Relaxed structures: TiCo2Al

In TiCo2Al, one Al atom in 8 was replaced by Nb, W or Re. All runs used one cell of 32 atoms, in which the atoms and the lattice relaxed.

Nb substituting for Al in TiCo2Al (Fm-3m), 1 in 8, spin-polarized, relaxed in PBEsol:
{"group": "Fm-3m", "cell": {"a": 11.604}, "sites": [["Al", "4a", 0, 0, 0], ["Al", "24d", 0, 0.25, 0.25], ["Co", "32f", 0.124, 0.124, 0.376], ["Co", "32f", 0.1257, 0.1257, 0.1257], ["Nb", "4b", 0, 0, 0.5], ["Ti", "8c", 0.25, 0.25, 0.25], ["Ti", "24e", 0, 0, 0.2444]]}

Nb substituting for Al in TiCo2Al (Fm-3m), 1 in 8, spin-polarized, relaxed in r2SCAN:
{"group": "Fm-3m", "cell": {"a": 11.695}, "sites": [["Al", "4a", 0, 0, 0], ["Al", "24d", 0, 0.25, 0.25], ["Co", "32f", 0.1241, 0.1241, 0.3759], ["Co", "32f", 0.1256, 0.1256, 0.1256], ["Nb", "4b", 0, 0, 0.5], ["Ti", "8c", 0.25, 0.25, 0.25], ["Ti", "24e", 0, 0, 0.2442]]}

W substituting for Al in TiCo2Al (Fm-3m), 1 in 8, spin-polarized, relaxed in PBEsol:
{"group": "Fm-3m", "cell": {"a": 11.59}, "sites": [["Al", "4a", 0, 0, 0], ["Al", "24d", 0, 0.25, 0.25], ["Co", "32f", 0.1232, 0.1232, 0.3768], ["Co", "32f", 0.1257, 0.1257, 0.1257], ["Ti", "8c", 0.25, 0.25, 0.25], ["Ti", "24e", 0, 0, 0.2452], ["W", "4b", 0, 0, 0.5]]}

W substituting for Al in TiCo2Al (Fm-3m), 1 in 8, spin-polarized, relaxed in r2SCAN:
{"group": "Fm-3m", "cell": {"a": 11.68}, "sites": [["Al", "4a", 0, 0, 0], ["Al", "24d", 0, 0.25, 0.25], ["Co", "32f", 0.1228, 0.1228, 0.3772], ["Co", "32f", 0.1256, 0.1256, 0.1256], ["Ti", "8c", 0.25, 0.25, 0.25], ["Ti", "24e", 0, 0, 0.2448], ["W", "4b", 0, 0, 0.5]]}

Re substituting for Al in TiCo2Al (Fm-3m), 1 in 8, spin-polarized, relaxed in PBEsol:
{"group": "Fm-3m", "cell": {"a": 11.573}, "sites": [["Al", "4a", 0, 0, 0], ["Al", "24d", 0, 0.25, 0.25], ["Co", "32f", 0.1246, 0.1246, 0.3754], ["Co", "32f", 0.1254, 0.1254, 0.1254], ["Re", "4b", 0, 0, 0.5], ["Ti", "8c", 0.25, 0.25, 0.25], ["Ti", "24e", 0, 0, 0.2481]]}

Re substituting for Al in TiCo2Al (Fm-3m), 1 in 8, spin-polarized, relaxed in r2SCAN:
{"group": "Fm-3m", "cell": {"a": 11.659}, "sites": [["Al", "4a", 0, 0, 0], ["Al", "24d", 0, 0.25, 0.25], ["Co", "32f", 0.1244, 0.1244, 0.3756], ["Co", "32f", 0.1252, 0.1252, 0.1252], ["Re", "4b", 0, 0, 0.5], ["Ti", "8c", 0.25, 0.25, 0.25], ["Ti", "24e", 0, 0, 0.2475]]}
